Relaxed structures: SnGeS2Te2

In SnGeS2Te2, every Ge atom was replaced by Si, Ti or Hf. Each began in the structure of SnGeS2Te2, and the atoms and the lattice relaxed within its symmetry.

SnGeS2Te2 (Pm), unstable to distortion according to a learned potential, relaxed in LDA (VASP):
{"group": "Pm", "cell": {"a": 5.881, "b": 3.785, "c": 6.579, "beta": 96.17}, "sites": [["Ge", "1b", 0.335, 0.5, 0.9364], ["S", "1a", 0.1568, 0, 0.7432], ["S", "1b", 0.6517, 0.5, 0.7398], ["Sn", "1a", 0.8322, 0, 0.9723], ["Te", "1a", 0.4696, 0, 0.2986], ["Te", "1b", 0.0547, 0.5, 0.3097]]}

SnGeS2Te2 (Pm), unstable to distortion according to a learned potential, relaxed in optB88-vdW (CP2K):
{"group": "Pm", "cell": {"a": 6.34, "b": 3.995, "c": 7.36, "beta": 102.91}, "sites": [["Ge", "1b", 0.359, 0.5, 0.9307], ["S", "1a", 0.1543, 0, 0.7594], ["S", "1b", 0.638, 0.5, 0.7296], ["Sn", "1a", 0.8471, 0, 0.9342], ["Te", "1a", 0.4221, 0, 0.3668], ["Te", "1b", 0.0795, 0.5, 0.2793]]}

SnSiS2Te2 (Pm), relaxed in LDA (VASP):
{"group": "Pm", "cell": {"a": 6.225, "b": 3.505, "c": 6.543, "beta": 92.53}, "sites": [["S", "1a", 0.7717, 0, 0.7987], ["S", "1b", 0.7452, 0.5, 0.3727], ["Si", "1b", 0.9728, 0.5, 0.6631], ["Sn", "1a", 0.9667, 0, 0.1764], ["Te", "1a", 0.2637, 0, 0.5231], ["Te", "1b", 0.2799, 0.5, 0.966]]}

SnTiS2Te2 (Pm), relaxed in LDA (VASP):
{"group": "Pm", "cell": {"a": 6.243, "b": 3.571, "c": 6.69, "beta": 93.0}, "sites": [["S", "1a", 0.7705, 0, 0.8219], ["S", "1b", 0.7588, 0.5, 0.3503], ["Sn", "1a", 0.9871, 0, 0.1752], ["Te", "1a", 0.2604, 0, 0.5393], ["Te", "1b", 0.2813, 0.5, 0.9488], ["Ti", "1b", 0.9418, 0.5, 0.6645]]}

SnTiS2Te2 (Pm), relaxed in optB88-vdW (CP2K):
{"group": "Pm", "cell": {"a": 6.494, "b": 3.702, "c": 6.892, "beta": 93.85}, "sites": [["S", "1a", 0.7785, 0, 0.8086], ["S", "1b", 0.7566, 0.5, 0.3568], ["Sn", "1a", 0.9762, 0, 0.1789], ["Te", "1a", 0.2588, 0, 0.5406], ["Te", "1b", 0.2839, 0.5, 0.9512], ["Ti", "1b", 0.946, 0.5, 0.6639]]}

SnHfS2Te2 (Pm), relaxed in PBE+D3(BJ) (GPAW):
{"group": "Pm", "cell": {"a": 6.359, "b": 3.737, "c": 6.81, "beta": 91.27}, "sites": [["Hf", "1b", 0.938, 0.5, 0.6637], ["S", "1a", 0.7573, 0, 0.8339], ["S", "1b", 0.7626, 0.5, 0.3326], ["Sn", "1a", 0.004, 0, 0.1764], ["Te", "1a", 0.2645, 0, 0.5284], ["Te", "1b", 0.2735, 0.5, 0.965]]}

SnHfS2Te2 (Pm), relaxed in LDA (VASP):
{"group": "Pm", "cell": {"a": 6.359, "b": 3.701, "c": 6.761, "beta": 91.39}, "sites": [["Hf", "1b", 0.9352, 0.5, 0.6643], ["S", "1a", 0.7598, 0, 0.8344], ["S", "1b", 0.7665, 0.5, 0.3343], ["Sn", "1a", 0.005, 0, 0.1757], ["Te", "1a", 0.2607, 0, 0.5318], ["Te", "1b", 0.2728, 0.5, 0.9595]]}

SnHfS2Te2 (Pm), relaxed in optB88-vdW (CP2K):
{"group": "Pm", "cell": {"a": 6.542, "b": 3.821, "c": 6.982, "beta": 91.32}, "sites": [["Hf", "1b", 0.939, 0.5, 0.6638], ["S", "1a", 0.7634, 0, 0.8201], ["S", "1b", 0.7648, 0.5, 0.3426], ["Sn", "1a", 0.0019, 0, 0.1814], ["Te", "1a", 0.2613, 0, 0.5296], ["Te", "1b", 0.2696, 0.5, 0.9624]]}

SnTiS2Te2 (Pm), held on the lattice of SnGeS2Te2, relaxed in PBE+D3(BJ) (GPAW):
{"group": "Pm", "cell": {"a": 5.911, "b": 3.825, "c": 6.699, "beta": 97.13}, "sites": [["S", "1a", 0.1598, 0, 0.7689], ["S", "1b", 0.6178, 0.5, 0.762], ["Sn", "1a", 0.8271, 0, 0.9708], ["Te", "1a", 0.5123, 0, 0.2557], ["Te", "1b", 0.0701, 0.5, 0.2833], ["Ti", "1b", 0.3129, 0.5, 0.9593]]}

SnTiS2Te2 (Pm), held on the lattice of SnGeS2Te2, relaxed in LDA (VASP):
{"group": "Pm", "cell": {"a": 5.88, "b": 3.786, "c": 6.579, "beta": 96.22}, "sites": [["S", "1a", 0.1665, 0, 0.7677], ["S", "1b", 0.619, 0.5, 0.761], ["Sn", "1a", 0.8286, 0, 0.9708], ["Te", "1a", 0.5061, 0, 0.257], ["Te", "1b", 0.0669, 0.5, 0.2857], ["Ti", "1b", 0.3129, 0.5, 0.9578]]}

SnTiS2Te2 (Pm), held on the lattice of SnGeS2Te2, relaxed in optB88-vdW (CP2K):
{"group": "Pm", "cell": {"a": 6.34, "b": 3.995, "c": 7.361, "beta": 102.93}, "sites": [["S", "1a", 0.1364, 0, 0.7938], ["S", "1b", 0.5836, 0.5, 0.7835], ["Sn", "1a", 0.8226, 0, 0.9747], ["Te", "1a", 0.5327, 0, 0.2343], ["Te", "1b", 0.1132, 0.5, 0.26], ["Ti", "1b", 0.3114, 0.5, 0.9537]]}
